Relaxed structures: FePtNi2

In FePtNi2, every Fe atom was replaced by Mn or Co. Each began in the structure of FePtNi2, and the atoms and the lattice relaxed within its symmetry.

FePtNi2 (P4/mmm), spin-polarized, relaxed in rSCAN (GPAW):
{"group": "P4/mmm", "cell": {"a": 3.664, "c": 3.656}, "sites": [["Fe", "1a", 0, 0, 0], ["Ni", "2e", 0, 0.5, 0.5], ["Pt", "1c", 0.5, 0.5, 0]]}

CoPtNi2 (P4/mmm), spin-polarized, relaxed in rSCAN (GPAW):
{"group": "P4/mmm", "cell": {"a": 3.63, "c": 3.652}, "sites": [["Co", "1a", 0, 0, 0], ["Ni", "2e", 0, 0.5, 0.5], ["Pt", "1c", 0.5, 0.5, 0]]}
